Relaxed structures: Y4Hf3

Biaxial strain was applied to Y4Hf3 in the (001) plane. Positive strain is tensile. The atoms and the rest of the lattice relaxed, so that the only stress is the imposed one.

Y4Hf3 (I4/mmm), relaxed in r2SCAN:
{"group": "I4/mmm", "cell": {"a": 3.284, "c": 36.116}, "sites": [["Hf", "2a", 0, 0, 0], ["Hf", "4e", 0, 0, 0.2782], ["Y", "4e", 0, 0, 0.1504], ["Y", "4e", 0, 0, 0.4337]]}

Y4Hf3 (I4/mmm), relaxed in HSE06:
{"group": "I4/mmm", "cell": {"a": 3.284, "c": 36.967}, "sites": [["Hf", "2a", 0, 0, 0], ["Hf", "4e", 0, 0, 0.2773], ["Y", "4e", 0, 0, 0.149], ["Y", "4e", 0, 0, 0.4349]]}

Y4Hf3 (I4/mmm), +1% biaxial strain in the (001) plane, relaxed in r2SCAN:
{"group": "I4/mmm", "cell": {"a": 3.317, "c": 35.637}, "sites": [["Hf", "2a", 0, 0, 0], ["Hf", "4e", 0, 0, 0.2783], ["Y", "4e", 0, 0, 0.1507], ["Y", "4e", 0, 0, 0.4334]]}

Y4Hf3 (I4/mmm), +1% biaxial strain in the (001) plane, relaxed in PBEsol:
{"group": "I4/mmm", "cell": {"a": 3.316, "c": 33.638}, "sites": [["Hf", "2a", 0, 0, 0], ["Hf", "4e", 0, 0, 0.2798], ["Y", "4e", 0, 0, 0.1508], ["Y", "4e", 0, 0, 0.4326]]}

Y4Hf3 (I4/mmm), +1% biaxial strain in the (001) plane, relaxed in HSE06:
{"group": "I4/mmm", "cell": {"a": 3.317, "c": 36.6}, "sites": [["Hf", "2a", 0, 0, 0], ["Hf", "4e", 0, 0, 0.2773], ["Y", "4e", 0, 0, 0.149], ["Y", "4e", 0, 0, 0.4349]]}

Y4Hf3 (I4/mmm), +2% biaxial strain in the (001) plane, relaxed in r2SCAN:
{"group": "I4/mmm", "cell": {"a": 3.35, "c": 35.071}, "sites": [["Hf", "2a", 0, 0, 0], ["Hf", "4e", 0, 0, 0.2786], ["Y", "4e", 0, 0, 0.1513], ["Y", "4e", 0, 0, 0.4331]]}

Y4Hf3 (I4/mmm), +2% biaxial strain in the (001) plane, relaxed in PBEsol:
{"group": "I4/mmm", "cell": {"a": 3.349, "c": 33.239}, "sites": [["Hf", "2a", 0, 0, 0], ["Hf", "4e", 0, 0, 0.2798], ["Y", "4e", 0, 0, 0.1509], ["Y", "4e", 0, 0, 0.4326]]}

Y4Hf3 (I4/mmm), +2% biaxial strain in the (001) plane, relaxed in HSE06:
{"group": "I4/mmm", "cell": {"a": 3.35, "c": 36.07}, "sites": [["Hf", "2a", 0, 0, 0], ["Hf", "4e", 0, 0, 0.2774], ["Y", "4e", 0, 0, 0.149], ["Y", "4e", 0, 0, 0.4347]]}

Y4Hf3 (I4/mmm), +3% biaxial strain in the (001) plane, relaxed in r2SCAN:
{"group": "I4/mmm", "cell": {"a": 3.383, "c": 34.514}, "sites": [["Hf", "2a", 0, 0, 0], ["Hf", "4e", 0, 0, 0.2789], ["Y", "4e", 0, 0, 0.1519], ["Y", "4e", 0, 0, 0.4329]]}

Y4Hf3 (I4/mmm), +3% biaxial strain in the (001) plane, relaxed in PBEsol:
{"group": "I4/mmm", "cell": {"a": 3.381, "c": 32.856}, "sites": [["Hf", "2a", 0, 0, 0], ["Hf", "4e", 0, 0, 0.2796], ["Y", "4e", 0, 0, 0.1511], ["Y", "4e", 0, 0, 0.4325]]}

Y4Hf3 (I4/mmm), +3% biaxial strain in the (001) plane, relaxed in HSE06:
{"group": "I4/mmm", "cell": {"a": 3.383, "c": 35.583}, "sites": [["Hf", "2a", 0, 0, 0], ["Hf", "4e", 0, 0, 0.2776], ["Y", "4e", 0, 0, 0.1491], ["Y", "4e", 0, 0, 0.4344]]}

Y4Hf3 (I4/mmm), +3% biaxial strain in the (001) plane, other dimensions held, relaxed in r2SCAN:
{"group": "I4/mmm", "cell": {"a": 3.383, "c": 36.112}, "sites": [["Hf", "2a", 0, 0, 0], ["Hf", "4e", 0, 0, 0.2777], ["Y", "4e", 0, 0, 0.1515], ["Y", "4e", 0, 0, 0.4342]]}

Y4Hf3 (I4/mmm), +3% biaxial strain in the (001) plane, other dimensions held, relaxed in PBEsol:
{"group": "I4/mmm", "cell": {"a": 3.381, "c": 34.068}, "sites": [["Hf", "2a", 0, 0, 0], ["Hf", "4e", 0, 0, 0.2792], ["Y", "4e", 0, 0, 0.1519], ["Y", "4e", 0, 0, 0.4333]]}

Y4Hf3 (I4/mmm), +3% biaxial strain in the (001) plane, other dimensions held, relaxed in HSE06:
{"group": "I4/mmm", "cell": {"a": 3.383, "c": 36.963}, "sites": [["Hf", "2a", 0, 0, 0], ["Hf", "4e", 0, 0, 0.2768], ["Y", "4e", 0, 0, 0.1497], ["Y", "4e", 0, 0, 0.4354]]}
